Relaxed structures: MgTe

In strained MgTe, one Mg atom in 16 was replaced by Al, Ga or Ag. All runs used one cell of 32 atoms, in which the atoms and the lattice normal to the strained plane relaxed.

MgTe (I4/mmm), under +1.5% of biaxial strain in the (001) plane, relaxed in PBEsol (VASP):
{"group": "I4/mmm", "cell": {"a": 4.239, "c": 5.862}, "sites": [["Mg", "2a", 0, 0, 0], ["Te", "2b", 0, 0, 0.5]]}

Al substituting for Mg in MgTe (I4/mmm), under +1.5% of biaxial strain in the (001) plane, 1 in 16, relaxed in PBEsol (VASP):
{"group": "I4/mmm", "cell": {"a": 11.988, "c": 11.703}, "sites": [["Al", "2b", 0, 0, 0.5], ["Mg", "2a", 0, 0, 0], ["Mg", "4c", 0, 0.5, 0], ["Mg", "8h", 0.2499, 0.2499, 0], ["Mg", "16n", 0, 0.2501, 0.2499], ["Te", "4d", 0, 0.5, 0.25], ["Te", "4e", 0, 0, 0.2556], ["Te", "8f", 0.25, 0.25, 0.25], ["Te", "8i", 0, 0.2502, 0], ["Te", "8j", 0, 0.2428, 0.5]]}

Ga substituting for Mg in MgTe (I4/mmm), under +1.5% of biaxial strain in the (001) plane, 1 in 16, relaxed in PBEsol (VASP):
{"group": "I4/mmm", "cell": {"a": 11.988, "c": 11.716}, "sites": [["Ga", "2b", 0, 0, 0.5], ["Mg", "2a", 0, 0, 0], ["Mg", "4c", 0, 0.5, 0], ["Mg", "8h", 0.2499, 0.2499, 0.5], ["Mg", "16n", 0, 0.2499, 0.2501], ["Te", "4d", 0, 0.5, 0.25], ["Te", "4e", 0, 0, 0.2516], ["Te", "8f", 0.25, 0.25, 0.25], ["Te", "8i", 0, 0.25, 0], ["Te", "8j", 0, 0.2481, 0.5]]}

Ag substituting for Mg in MgTe (I4/mmm), under +1.5% of biaxial strain in the (001) plane, 1 in 16, relaxed in PBEsol (VASP):
{"group": "I4/mmm", "cell": {"a": 11.988, "c": 11.697}, "sites": [["Ag", "2b", 0, 0, 0.5], ["Mg", "2a", 0, 0, 0], ["Mg", "4c", 0, 0.5, 0], ["Mg", "8h", 0.2481, 0.2481, 0.5], ["Mg", "16n", 0, 0.2485, 0.2512], ["Te", "4d", 0, 0.5, 0.25], ["Te", "4e", 0, 0, 0.2525], ["Te", "8f", 0.25, 0.25, 0.25], ["Te", "8i", 0, 0.249, 0], ["Te", "8j", 0, 0.2521, 0.5]]}
